Relaxed structures: Mg2SnPbPAs3

In Mg2SnPbPAs3, every Sn atom was replaced by Si or Ge. Each began in the structure of Mg2SnPbPAs3, and the atoms and the lattice relaxed within its symmetry.

Mg2SnPbPAs3 (P1), relaxed in HSE06 (our DFT code):
8
Lattice="6.708 -3.0521 0.0229 6.7045 3.0445 0.0249 -2.7308 0.0033 5.4022" pbc="T T T"
Mg 11.411 -0.001 0.79
As 2.724 -1.423 1.333
Pb 7.35 0.066 2.071
P 5.295 1.551 2.745
Sn 3.343 0.075 3.38
As 1.314 1.537 4.124
Mg -0.742 0.008 4.661
As 3.959 -1.496 5.375

Mg2SnPbPAs3 (P1), relaxed in r2SCAN+rVV10 (VASP):
8
Lattice="6.7059 -3.0431 0.0315 6.7015 3.0336 0.0338 -2.7226 0.004 5.3805" pbc="T T T"
Mg 11.407 -0.001 0.802
As 2.74 -1.41 1.315
Pb 7.355 0.062 2.072
P 5.286 1.563 2.747
Sn 3.344 0.073 3.374
As 1.316 1.524 4.133
Mg -0.736 0.012 4.644
As 3.962 -1.512 5.354

Mg2SnPbPAs3 (P1), relaxed in HISS (our DFT code):
8
Lattice="6.6633 -3.0373 0.0135 6.6605 3.0312 0.0153 -2.7203 0.0028 5.3812" pbc="T T T"
Mg 11.335 0.002 0.766
As 2.695 -1.421 1.337
Pb 7.296 0.065 2.052
P 5.258 1.534 2.723
Sn 3.318 0.076 3.359
As 1.305 1.531 4.09
Mg -0.742 0.006 4.644
As 3.927 -1.475 5.347

Mg2PbSiPAs3 (P1), relaxed in PBEsol (our DFT code):
8
Lattice="6.4166 -3.0102 -0.0576 6.4023 2.9788 -0.0486 -2.6717 0.0144 5.3049" pbc="T T T"
Mg 10.887 -0.019 0.639
As 2.639 -1.266 1.403
Pb 7.005 0.044 1.943
P 4.885 1.419 2.678
Si 3.171 0.082 3.259
As 1.345 1.38 3.978
Mg -0.779 0.006 4.558
As 3.688 -1.369 5.043

Mg2PbSiPAs3 (P1), relaxed in r2SCAN+rVV10 (VASP):
8
Lattice="6.4285 -3.0016 -0.0495 6.4142 2.9703 -0.0423 -2.6708 0.0127 5.2968" pbc="T T T"
Mg 10.908 -0.016 0.644
As 2.648 -1.263 1.402
Pb 7.019 0.041 1.948
P 4.887 1.426 2.686
Si 3.182 0.081 3.26
As 1.35 1.368 3.979
Mg -0.77 0.006 4.56
As 3.704 -1.375 5.036

Mg2PbGePAs3 (P1), relaxed in PBEsol (our DFT code):
8
Lattice="6.5127 -3.0216 -0.0219 6.5019 2.9978 -0.0139 -2.6833 0.0119 5.3231" pbc="T T T"
Mg 11.064 -0.012 0.707
As 2.671 -1.31 1.378
Pb 7.123 0.052 1.994
P 5.021 1.459 2.706
Ge 3.23 0.08 3.298
As 1.339 1.427 4.025
Mg -0.762 0.005 4.577
As 3.79 -1.407 5.145

Mg2PbGePAs3 (P1), relaxed in r2SCAN (our DFT code):
8
Lattice="6.5355 -3.0205 -0.0195 6.5254 2.9982 -0.0141 -2.6919 0.0093 5.3351" pbc="T T T"
Mg 11.102 -0.01 0.701
As 2.678 -1.315 1.388
Pb 7.143 0.052 1.999
P 5.035 1.465 2.716
Ge 3.244 0.078 3.306
As 1.347 1.421 4.027
Mg -0.756 0.006 4.599
As 3.807 -1.41 5.155

Mg2PbGePAs3 (P1), relaxed in r2SCAN+rVV10 (VASP):
8
Lattice="6.5221 -3.0127 -0.017 6.5115 2.9894 -0.0111 -2.6841 0.0099 5.3172" pbc="T T T"
Mg 11.079 -0.01 0.706
As 2.679 -1.306 1.376
Pb 7.134 0.05 1.995
P 5.022 1.468 2.711
Ge 3.238 0.078 3.297
As 1.343 1.415 4.026
Mg -0.755 0.007 4.582
As 3.8 -1.415 5.137

Mg2PbGePAs3 (P1), relaxed in HISS (our DFT code):
8
Lattice="6.4784 -3.0067 -0.0349 6.4692 2.9865 -0.0306 -2.6816 0.0079 5.3176" pbc="T T T"
Mg 11.004 -0.01 0.671
As 2.634 -1.319 1.394
Pb 7.073 0.054 1.972
P 4.995 1.441 2.687
Ge 3.209 0.077 3.283
As 1.329 1.425 3.981
Mg -0.759 0.003 4.581
As 3.764 -1.384 5.132

Mg2PbGePAs3 (P1), held on the lattice of Mg2SnPbPAs3, relaxed in HSE06 (our DFT code):
8
Lattice="6.7081 -3.0521 0.0229 6.7046 3.0445 0.025 -2.7308 0.0034 5.4021" pbc="T T T"
Mg 11.403 -0.002 0.785
As 2.743 -1.336 1.442
Pb 7.346 0.063 2.074
P 5.195 1.473 2.79
Ge 3.356 0.082 3.378
As 1.414 1.445 4.077
Mg -0.743 0.002 4.664
As 3.942 -1.41 5.268

Mg2PbGePAs3 (P1), held on the lattice of Mg2SnPbPAs3, relaxed in PBEsol (our DFT code):
8
Lattice="6.7008 -3.0503 0.0322 6.6967 3.0413 0.0354 -2.7197 0.0048 5.3826" pbc="T T T"
Mg 11.394 -0.003 0.804
As 2.753 -1.326 1.431
Pb 7.345 0.062 2.08
P 5.187 1.476 2.791
Ge 3.356 0.083 3.372
As 1.417 1.439 4.084
Mg -0.741 0.002 4.644
As 3.942 -1.416 5.253

Mg2PbGePAs3 (P1), held on the lattice of Mg2SnPbPAs3, relaxed in r2SCAN (our DFT code):
8
Lattice="6.722 -3.0522 0.0284 6.7183 3.0441 0.0306 -2.7319 0.0037 5.4016" pbc="T T T"
Mg 11.427 0 0.791
As 2.759 -1.33 1.439
Pb 7.363 0.062 2.081
P 5.198 1.482 2.799
Ge 3.366 0.081 3.381
As 1.421 1.436 4.09
Mg -0.74 0.004 4.669
As 3.953 -1.42 5.264

Mg2PbGePAs3 (P1), held on the lattice of Mg2SnPbPAs3, relaxed in r2SCAN+rVV10 (VASP):
8
Lattice="6.7061 -3.0428 0.0315 6.7019 3.0336 0.0338 -2.7228 0.0039 5.3804" pbc="T T T"
Mg 11.4 -0.001 0.795
As 2.759 -1.322 1.427
Pb 7.35 0.06 2.076
P 5.183 1.484 2.794
Ge 3.358 0.081 3.371
As 1.417 1.429 4.085
Mg -0.737 0.005 4.649
As 3.945 -1.423 5.243
